Relaxed structures: HfTiV2N4

Biaxial strain was applied to HfTiV2N4 in the (001) plane. Positive strain is tensile. Indices refer to the conventional cell of the ordered crystal (P2/m). The atoms and the rest of the lattice relaxed, so that the only stress is the imposed one.

HfTiV2N4 (P2/m), +1% biaxial strain in the (001) plane, relaxed in PBEsol (VASP):
{"group": "P2/m", "cell": {"a": 5.166, "b": 3.035, "c": 5.179, "beta": 110.07}, "sites": [["Hf", "1g", 0.5, 0, 0.5], ["N", "2m", 0.246, 0, 0.7574], ["N", "2n", 0.2398, 0.5, 0.2387], ["Ti", "1f", 0, 0.5, 0.5], ["V", "1a", 0, 0, 0], ["V", "1e", 0.5, 0.5, 0]]}

HfTiV2N4 (P2/m), +2% biaxial strain in the (001) plane, relaxed in PBEsol (VASP):
{"group": "P2/m", "cell": {"a": 5.134, "b": 3.065, "c": 5.231, "beta": 110.4}, "sites": [["Hf", "1g", 0.5, 0, 0.5], ["N", "2m", 0.2463, 0, 0.7574], ["N", "2n", 0.2403, 0.5, 0.239], ["Ti", "1f", 0, 0.5, 0.5], ["V", "1a", 0, 0, 0], ["V", "1e", 0.5, 0.5, 0]]}

HfTiV2N4 (P2/m), +3% biaxial strain in the (001) plane, relaxed in PBEsol (VASP):
{"group": "P2/m", "cell": {"a": 5.104, "b": 3.095, "c": 5.282, "beta": 110.71}, "sites": [["Hf", "1g", 0.5, 0, 0.5], ["N", "2m", 0.2465, 0, 0.7573], ["N", "2n", 0.2408, 0.5, 0.2393], ["Ti", "1f", 0, 0.5, 0.5], ["V", "1a", 0, 0, 0], ["V", "1e", 0.5, 0.5, 0]]}

HfTiV2N4 (P2/m), +3% biaxial strain in the (001) plane, other dimensions held, relaxed in PBEsol (VASP):
{"group": "P2/m", "cell": {"a": 5.216, "b": 3.095, "c": 5.282, "beta": 110.3}, "sites": [["Hf", "1g", 0.5, 0, 0.5], ["N", "2m", 0.2464, 0, 0.7563], ["N", "2n", 0.2413, 0.5, 0.2405], ["Ti", "1f", 0, 0.5, 0.5], ["V", "1a", 0, 0, 0], ["V", "1e", 0.5, 0.5, 0]]}
